Relaxed structures: Li8HfO6

Biaxial strain was applied to Li8HfO6 in the (11-20) plane. Positive strain is tensile. The atoms and the rest of the lattice relaxed, so that the only stress is the imposed one.

Li8HfO6 (R-3), -2.4% biaxial strain in the (11-20) plane, relaxed in PBEsol (Quantum ESPRESSO):
{"group": "P-1", "cell": {"a": 5.369, "b": 5.37, "c": 5.861, "alpha": 63.07, "beta": 63.66, "gamma": 62.09}, "sites": [["Hf", "1a", 0, 0, 0], ["Li", "2i", 0.1028, 0.765, 0.6351], ["Li", "2i", 0.2366, 0.503, 0.3614], ["Li", "2i", 0.3519, 0.3343, 0.9708], ["Li", "2i", 0.4943, 0.1072, 0.6309], ["O", "2i", 0.102, 0.3842, 0.7501], ["O", "2i", 0.2336, 0.9149, 0.2451], ["O", "2i", 0.3869, 0.7619, 0.763]]}

Li8HfO6 (R-3), -1.2% biaxial strain in the (11-20) plane, relaxed in PBEsol (Quantum ESPRESSO):
{"group": "P-1", "cell": {"a": 5.405, "b": 5.406, "c": 5.933, "alpha": 63.06, "beta": 63.35, "gamma": 61.03}, "sites": [["Hf", "1a", 0, 0, 0], ["Li", "2i", 0.103, 0.7652, 0.6352], ["Li", "2i", 0.2356, 0.5033, 0.3634], ["Li", "2i", 0.348, 0.3395, 0.9692], ["Li", "2i", 0.4953, 0.105, 0.6333], ["O", "2i", 0.0969, 0.3851, 0.7535], ["O", "2i", 0.2342, 0.9112, 0.2443], ["O", "2i", 0.3867, 0.7635, 0.7598]]}

Li8HfO6 (R-3), +1.2% biaxial strain in the (11-20) plane, relaxed in PBEsol (Quantum ESPRESSO):
{"group": "P-1", "cell": {"a": 5.402, "b": 5.481, "c": 6.041, "alpha": 90.63, "beta": 116.27, "gamma": 119.51}, "sites": [["Hf", "1a", 0, 0, 0], ["Li", "2i", 0.134, 0.2355, 0.6374], ["Li", "2i", 0.2607, 0.4955, 0.3638], ["Li", "2i", 0.3073, 0.6545, 0.9665], ["Li", "2i", 0.4014, 0.8965, 0.6354], ["O", "2i", 0.1393, 0.9061, 0.7541], ["O", "2i", 0.1526, 0.7658, 0.2401], ["O", "2i", 0.4775, 0.3828, 0.2418]]}

Li8HfO6 (R-3), +2.4% biaxial strain in the (11-20) plane, relaxed in PBEsol (Quantum ESPRESSO):
{"group": "P-1", "cell": {"a": 5.362, "b": 5.519, "c": 6.077, "alpha": 91.26, "beta": 115.59, "gamma": 119.01}, "sites": [["Hf", "1a", 0, 0, 0], ["Li", "2i", 0.1356, 0.2361, 0.639], ["Li", "2i", 0.2598, 0.4948, 0.3627], ["Li", "2i", 0.3029, 0.6523, 0.9654], ["Li", "2i", 0.4028, 0.8965, 0.6362], ["O", "2i", 0.1355, 0.9041, 0.7515], ["O", "2i", 0.1537, 0.7664, 0.2369], ["O", "2i", 0.4768, 0.3798, 0.24]]}

Li8HfO6 (R-3), +2.4% biaxial strain in the (11-20) plane, other dimensions held, relaxed in PBEsol (Quantum ESPRESSO):
{"group": "P-1", "cell": {"a": 5.442, "b": 5.541, "c": 6.119, "alpha": 63.42, "beta": 63.6, "gamma": 60.58}, "sites": [["Hf", "1a", 0, 0, 0], ["Li", "2i", 0.1001, 0.7638, 0.6392], ["Li", "2i", 0.2353, 0.5041, 0.362], ["Li", "2i", 0.3488, 0.3462, 0.9621], ["Li", "2i", 0.4961, 0.1021, 0.6365], ["O", "2i", 0.0963, 0.3798, 0.7586], ["O", "2i", 0.2318, 0.9058, 0.2447], ["O", "2i", 0.3842, 0.7671, 0.7608]]}
